Relaxed structures: W6C5

In W6C5, every W atom was replaced by Mo or Ta. Each began in the structure of W6C5, and the atoms and the lattice relaxed within its symmetry.

Mo6C5 (C2/m), relaxed in r2SCAN (VASP):
{"group": "C2/m", "cell": {"a": 5.276, "b": 9.147, "c": 5.265, "beta": 109.3}, "sites": [["C", "2d", 0, 0.5, 0.5], ["C", "4g", 0, 0.3363, 0], ["C", "4h", 0, 0.1721, 0.5], ["Mo", "4i", 0.2457, 0, 0.7697], ["Mo", "8j", 0.2309, 0.1599, 0.2333]]}

Mo6C5 (C2/m), relaxed in PBEsol (VASP):
{"group": "C2/m", "cell": {"a": 5.244, "b": 9.076, "c": 5.237, "beta": 109.37}, "sites": [["C", "2d", 0, 0.5, 0.5], ["C", "4g", 0, 0.3357, 0], ["C", "4h", 0, 0.1713, 0.5], ["Mo", "4i", 0.248, 0, 0.764], ["Mo", "8j", 0.2373, 0.1627, 0.2367]]}

Ta6C5 (C2/m), held on the lattice of W6C5, relaxed in r2SCAN (VASP):
{"group": "C2/m", "cell": {"a": 5.292, "b": 9.181, "c": 5.271, "beta": 109.4}, "sites": [["C", "2d", 0, 0.5, 0.5], ["C", "4g", 0, 0.3358, 0], ["C", "4h", 0, 0.1682, 0.5], ["Ta", "4i", 0.2447, 0.5, 0.2553], ["Ta", "8j", 0.2481, 0.3293, 0.7496]]}

Ta6C5 (C2/m), held on the lattice of W6C5, relaxed in PBEsol (VASP):
{"group": "C2/m", "cell": {"a": 5.268, "b": 9.124, "c": 5.246, "beta": 109.4}, "sites": [["C", "2d", 0, 0.5, 0.5], ["C", "4g", 0, 0.3356, 0], ["C", "4h", 0, 0.1681, 0.5], ["Ta", "4i", 0.2448, 0.5, 0.2555], ["Ta", "8j", 0.2479, 0.3294, 0.7496]]}
